Computed properties of Al3V3N8 (R3)

The starting structure is that of Ge3N4 (I-43d), with Ge replaced by equal parts of Al and V in one ordered arrangement.

Method
GPAW relaxed the cell in PBEsol, with GPAW's PBE PAW data sets, plane waves to 850 eV, Gaussian smearing of 0.02 eV. A copy was also relaxed with the machine-learned potential SevenNet-l3i5.

Computing times, on virtual CPUs of a shared server
Method | k-points | One run
PBEsol (GPAW) | 5×5×5 | 2.3 min on 8 CPUs
revTPSS (VASP) | 5×5×5 | not given
HSEsol (VASP) | 3×3×3 | not given
SevenNet-l3i5 | n/a | under 1 s on 1 CPU
One run is the wall time to compute the 14-atom cell from scratch, at fixed geometry with those k-points, plus any analysis of its bands, orbitals and charges, which differs between methods.

Properties
Property | Method and value
Formation energy (eV/atom) | PBEsol gives −0.827, SevenNet-l3i5 gives −0.857
Bulk modulus (GPa) | SevenNet-l3i5 gives 141

In VASP, PBEsol gives a formation energy of −0.913 eV/atom.

Stability
At 0 K, SevenNet-l3i5 finds no imaginary vibration at the zone centre.

Structure
data_Al3V3N8
_symmetry_space_group_name_H-M 'R3'
_symmetry_Int_Tables_number 146
_cell_length_a 9.712
_cell_length_b 9.712
_cell_length_c 5.865
_cell_angle_alpha 90
_cell_angle_beta 90
_cell_angle_gamma 120
loop_
_atom_site_label
_atom_site_fract_x
_atom_site_fract_y
_atom_site_fract_z
N1 0 0 0.0575
N2 0.3548 0.1498 0.1343
N3 0.1889 0.3131 0.323
N4 0 0 0.5654
Al1 0.0411 0.2011 0.0782
V1 0.1677 0.2109 0.5903

Al has 4 N at 1.79 to 1.93 Å; V has 4 N at 1.73 to 1.88 Å.